Relaxed structures: CaPt4Si2

In CaPt4Si2, one Ca atom in 4 was replaced by Na or Hf. All runs used one cell of 28 atoms, in which the atoms and the lattice relaxed.

CaPt4Si2 (P42/mnm), relaxed in r2SCAN-L (VASP):
{"group": "P4_2/mnm", "cell": {"a": 7.872, "c": 3.769}, "sites": [["Ca", "2a", 0, 0, 0], ["Pt", "8i", 0.0704, 0.3177, 0.5], ["Si", "4f", 0.2306, 0.7694, 0.5]]}

Na substituting for Ca in CaPt4Si2 (P42/mnm), 1 in 4, relaxed in r2SCAN (VASP):
{"group": "Cmmm", "cell": {"a": 10.991, "b": 10.997, "c": 7.571}, "sites": [["Ca", "2d", 0, 0, 0.5], ["Ca", "4l", 0, 0.5, 0.2477], ["Na", "2a", 0, 0, 0], ["Pt", "8p", 0.1242, 0.3045, 0], ["Pt", "8q", 0.1234, 0.3037, 0.5], ["Pt", "16r", 0.197, 0.1244, 0.2511], ["Si", "4g", 0.2374, 0.5, 0], ["Si", "4h", 0.2295, 0.5, 0.5], ["Si", "8n", 0, 0.2283, 0.2477]]}

Na substituting for Ca in CaPt4Si2 (P42/mnm), 1 in 4, relaxed in PBEsol (VASP):
{"group": "Cmmm", "cell": {"a": 10.891, "b": 10.891, "c": 7.599}, "sites": [["Ca", "2d", 0, 0, 0.5], ["Ca", "4l", 0, 0.5, 0.2476], ["Na", "2a", 0, 0, 0], ["Pt", "8p", 0.1973, 0.3754, 0], ["Pt", "8q", 0.1984, 0.3762, 0.5], ["Pt", "16r", 0.1249, 0.1992, 0.2513], ["Si", "4i", 0, 0.2636, 0], ["Si", "4j", 0, 0.2711, 0.5], ["Si", "8o", 0.2279, 0, 0.2478]]}

Na substituting for Ca in CaPt4Si2 (P42/mnm), 1 in 4, relaxed in r2SCAN-L (VASP):
{"group": "Cmmm", "cell": {"a": 11.09, "b": 11.096, "c": 7.554}, "sites": [["Ca", "2d", 0, 0, 0.5], ["Ca", "4l", 0, 0.5, 0.2476], ["Na", "2a", 0, 0, 0], ["Pt", "8p", 0.124, 0.3065, 0], ["Pt", "8q", 0.1233, 0.3057, 0.5], ["Pt", "16r", 0.1951, 0.1242, 0.2511], ["Si", "4g", 0.2377, 0.5, 0], ["Si", "4h", 0.23, 0.5, 0.5], ["Si", "8n", 0, 0.2289, 0.248]]}

Hf substituting for Ca in CaPt4Si2 (P42/mnm), 1 in 4, relaxed in r2SCAN (VASP):
{"group": "Cmmm", "cell": {"a": 10.931, "b": 11.259, "c": 7.413}, "sites": [["Ca", "2d", 0, 0, 0.5], ["Ca", "4l", 0, 0.5, 0.2511], ["Hf", "2a", 0, 0, 0], ["Pt", "8p", 0.1262, 0.3069, 0], ["Pt", "8q", 0.1277, 0.3059, 0.5], ["Pt", "16r", 0.1859, 0.12, 0.2457], ["Si", "4g", 0.2304, 0.5, 0], ["Si", "4h", 0.2306, 0.5, 0.5], ["Si", "8n", 0, 0.234, 0.2492]]}

Hf substituting for Ca in CaPt4Si2 (P42/mnm), 1 in 4, relaxed in PBEsol (VASP):
{"group": "Cmmm", "cell": {"a": 10.841, "b": 11.076, "c": 7.472}, "sites": [["Ca", "2d", 0, 0, 0.5], ["Ca", "4l", 0, 0.5, 0.2509], ["Hf", "2a", 0, 0, 0], ["Pt", "8p", 0.126, 0.3044, 0], ["Pt", "8q", 0.1271, 0.3036, 0.5], ["Pt", "16r", 0.1901, 0.1212, 0.2469], ["Si", "4g", 0.23, 0.5, 0], ["Si", "4h", 0.2293, 0.5, 0.5], ["Si", "8n", 0, 0.2319, 0.249]]}

Hf substituting for Ca in CaPt4Si2 (P42/mnm), 1 in 4, relaxed in r2SCAN-L (VASP):
{"group": "Cmmm", "cell": {"a": 11.005, "b": 11.435, "c": 7.371}, "sites": [["Ca", "2d", 0, 0, 0.5], ["Ca", "4l", 0, 0.5, 0.2516], ["Hf", "2a", 0, 0, 0], ["Pt", "8p", 0.1269, 0.3091, 0], ["Pt", "8q", 0.1284, 0.308, 0.5], ["Pt", "16r", 0.1821, 0.1192, 0.2447], ["Si", "4g", 0.2298, 0.5, 0], ["Si", "4h", 0.2316, 0.5, 0.5], ["Si", "8n", 0, 0.2363, 0.2496]]}
